Relaxed structures: SiC

The amount of N in SiC was varied, by putting it in place of one C atom (site 7 of 7) in cells of 42 and 14 atoms. In each cell the atoms and the lattice relaxed.

N substituting for C (site 7 of 7) in SiC (R3m), 4.76% N, relaxed in PBEsol (VASP):
42
Lattice="0.0004 5.3276 -0.0005 -4.6133 2.6635 -0.0009 -1.5352 0.8863 17.582" pbc="T T T"
Si 0 0 0.002
Si -1.538 2.664 0.015
Si -3.075 5.328 0.001
C -1.538 0.894 0.602
C -3.07 3.548 0.601
C -4.619 6.212 0.601
Si -1.539 0.893 2.498
Si -3.073 3.55 2.498
Si -4.618 6.214 2.497
C -4.613 4.439 3.12
C -1.539 4.443 3.12
C -3.079 7.103 3.12
Si -4.612 4.439 5.016
Si -1.537 4.44 5.017
Si -3.075 7.102 5.016
C -1.537 0.888 5.649
C -3.074 3.551 5.648
C -4.612 6.214 5.648
Si -1.537 0.887 7.538
Si -3.074 3.551 7.537
Si -4.612 6.214 7.537
C -4.612 2.663 8.166
C -1.537 2.663 8.167
C -3.074 5.326 8.166
Si -4.61 2.662 10.052
Si -1.535 2.662 10.053
Si -3.072 5.325 10.052
C -4.611 4.438 10.683
C -1.532 4.438 10.683
C -3.071 7.099 10.683
Si -4.613 4.439 12.573
Si -1.533 4.44 12.573
Si -3.073 7.099 12.572
C -4.601 2.668 13.207
C -1.545 2.668 13.207
C -3.073 5.315 13.207
Si -1.521 2.654 15.069
Si -3.073 5.343 15.068
Si -4.625 7.982 15.068
C -1.536 0.886 15.706
N -3.073 3.55 15.698
C -4.611 6.214 15.705

N substituting for C (site 7 of 7) in SiC (R3m), 14.3% N, relaxed in PBEsol (VASP):
14
Lattice="-1.5376 2.6631 0 1.5376 2.6631 0 -1.5376 -0.8877 -17.4501" pbc="T T T"
C -1.538 2.663 -16.908
Si -1.538 2.663 -14.997
C -1.538 0.888 -14.384
Si -1.538 0.888 -12.48
C -1.538 2.663 -11.857
Si -1.538 2.663 -9.966
C 0 1.775 -9.34
Si 0 1.775 -7.458
C 0 3.551 -6.821
Si 0 3.551 -4.936
C 0 1.775 -4.301
Si 0 1.775 -2.468
N -1.538 2.663 -1.864
Si -1.538 2.663 -0.009
